Relaxed structures: Zr6FeNi

In Zr6FeNi, every Fe atom was replaced by Mn or Os. Each began in the structure of Zr6FeNi, and the atoms and the lattice relaxed within its symmetry.

Zr6FeNi (I4/mmm), spin-polarized, relaxed in PBEsol (VASP):
{"group": "I4/mmm", "cell": {"a": 4.52, "c": 14.711}, "sites": [["Fe", "2a", 0, 0, 0], ["Ni", "2b", 0, 0, 0.5], ["Zr", "4e", 0, 0, 0.2487], ["Zr", "8g", 0, 0.5, 0.105]]}

Zr6MnNi (I4/mmm), relaxed in PBEsol (VASP):
{"group": "I4/mmm", "cell": {"a": 4.515, "c": 14.791}, "sites": [["Mn", "2a", 0, 0, 0], ["Ni", "2b", 0, 0, 0.5], ["Zr", "4e", 0, 0, 0.2471], ["Zr", "8g", 0, 0.5, 0.1049]]}

Zr6OsNi (I4/mmm), relaxed in PBEsol (VASP):
{"group": "I4/mmm", "cell": {"a": 4.58, "c": 14.737}, "sites": [["Ni", "2b", 0, 0, 0.5], ["Os", "2a", 0, 0, 0], ["Zr", "4e", 0, 0, 0.2495], ["Zr", "8g", 0, 0.5, 0.1077]]}
